Relaxed structures: Si2GeSn

Films of Si2GeSn with (11-20) faces were cut to different thicknesses. Hydrogen caps every broken bond. The in-plane lattice was held at the bulk's, and all atoms relaxed.

The (11-20) surface of Si2GeSn (P3m1), 4.1 Å film, hydrogen-capped, relaxed in PBE (GPAW):
16
Lattice="6.8073 0 0 0 7.1259 0 0 0 17.866" pbc="T T F"
H 6.76 4.458 6.449
H 6.692 0.397 6.703
H 3.292 0.571 6.698
H 3.584 4.149 6.752
Si 6.264 1.189 7.909
Sn 0.434 3.58 7.861
Ge 3.846 1.235 8.005
Si 3.032 3.51 7.999
Ge 3.846 4.798 9.861
Si 3.032 7.073 9.867
Sn 0.434 0.017 10.005
Si 6.264 4.752 9.957
H 3.584 0.586 11.114
H 6.692 3.959 11.163
H 3.292 4.134 11.168
H 6.76 0.896 11.417

The (11-20) surface of Si2GeSn (P3m1), 6.2 Å film, hydrogen-capped, relaxed in PBE (GPAW):
20
Lattice="6.8073 0 0 0 7.1259 0 0 0 19.9234" pbc="T T F"
H 6.799 4.485 6.437
H 6.65 0.393 6.636
H 3.25 0.574 6.748
H 3.616 4.147 6.8
Sn 0.441 3.574 7.841
Si 6.264 1.182 7.859
Ge 3.845 1.225 8.045
Si 3.044 3.521 8.046
Sn 0.425 0.007 9.962
Si 6.285 4.725 9.962
Ge 3.844 4.774 9.962
Si 3.05 7.098 9.962
Ge 3.845 1.225 11.879
Si 3.044 3.521 11.878
Si 6.264 1.182 12.065
Sn 0.441 3.574 12.083
H 3.616 4.147 13.124
H 3.25 0.574 13.176
H 6.65 0.393 13.287
H 6.799 4.485 13.486

The (11-20) surface of Si2GeSn (P3m1), 8.2 Å film, hydrogen-capped, relaxed in PBE (GPAW):
24
Lattice="6.8073 0 0 0 7.1259 0 0 0 21.9808" pbc="T T F"
H 0.026 4.48 6.387
H 6.621 0.385 6.615
H 3.226 0.57 6.795
H 3.64 4.153 6.844
Si 6.261 1.186 7.838
Sn 0.441 3.574 7.805
Ge 3.847 1.229 8.076
Si 3.039 3.522 8.075
Sn 0.428 0.01 9.94
Si 6.283 4.73 9.921
Ge 3.838 4.767 10.002
Si 3.059 7.112 10.007
Ge 3.838 1.204 11.978
Si 3.059 3.549 11.974
Sn 0.428 3.573 12.041
Si 6.283 1.167 12.06
Ge 3.847 4.792 13.905
Si 3.039 7.085 13.906
Si 6.261 4.749 14.143
Sn 0.441 0.011 14.176
H 3.64 0.59 15.137
H 3.226 4.132 15.186
H 6.621 3.948 15.366
H 0.026 0.917 15.594
